Relaxed structures: W2S3Te

The amount of In in W2S3Te was varied, by putting it in place of one W atom (next to 6 S) in cells of 36 and 12 atoms. In each cell the atoms and the lattice relaxed.

W2S3Te (P-3m1), relaxed in PBE+D3(BJ) (VASP):
{"group": "P-3m1", "cell": {"a": 3.234, "c": 25.147}, "sites": [["S", "2d", "1/3", "2/3", 0.2968], ["S", "2d", "1/3", "2/3", 0.8189], ["S", "2d", "1/3", "2/3", 0.9419], ["Te", "2d", "1/3", "2/3", 0.4352], ["W", "2d", "1/3", "2/3", 0.1196], ["W", "2d", "1/3", "2/3", 0.6427]]}

In substituting for W (next to 6 S) in W2S3Te (P-3m1), 8.33% In, spin-polarized, relaxed in PBE+D3(BJ) (VASP):
{"group": "P31m", "cell": {"a": 5.683, "c": 24.974}, "sites": [["In", "1a", 0, 0, 0.3694], ["S", "1a", 0, 0, 0.0691], ["S", "1a", 0, 0, 0.1919], ["S", "1a", 0, 0, 0.5466], ["S", "2b", "1/3", "2/3", 0.069], ["S", "2b", "1/3", "2/3", 0.1914], ["S", "2b", "1/3", "2/3", 0.5471], ["S", "3c", 0, 0.6324, 0.3063], ["S", "3c", 0, 0.6338, 0.4336], ["S", "3c", 0, 0.6667, 0.9529], ["Te", "1a", 0, 0, 0.6847], ["Te", "2b", "1/3", "2/3", 0.6846], ["Te", "3c", 0, 0.6667, 0.8151], ["W", "1a", 0, 0, 0.8928], ["W", "2b", "1/3", "2/3", 0.3702], ["W", "2b", "1/3", "2/3", 0.8928], ["W", "3c", 0, 0.6667, 0.1303], ["W", "3c", 0, 0.6669, 0.607]]}

In substituting for W (next to 6 S) in W2S3Te (P-3m1), 25% In, spin-polarized, relaxed in PBE+D3(BJ) (VASP):
12
Lattice="1.6575 -2.8709 0 -3.315 0 0 0 0 -25.183" pbc="T T T"
S 0 -1.914 -23.964
W -1.657 -0.957 -22.478
Te 0 -1.914 -20.552
Te -1.657 -0.957 -17.289
W 0 -1.914 -15.363
S -1.657 -0.957 -13.881
S 0 -1.914 -11.06
In -1.657 -0.957 -9.322
S 0 -1.914 -7.588
S -1.657 -0.957 -4.72
W 0 -1.914 -3.199
S -1.657 -0.957 -1.683
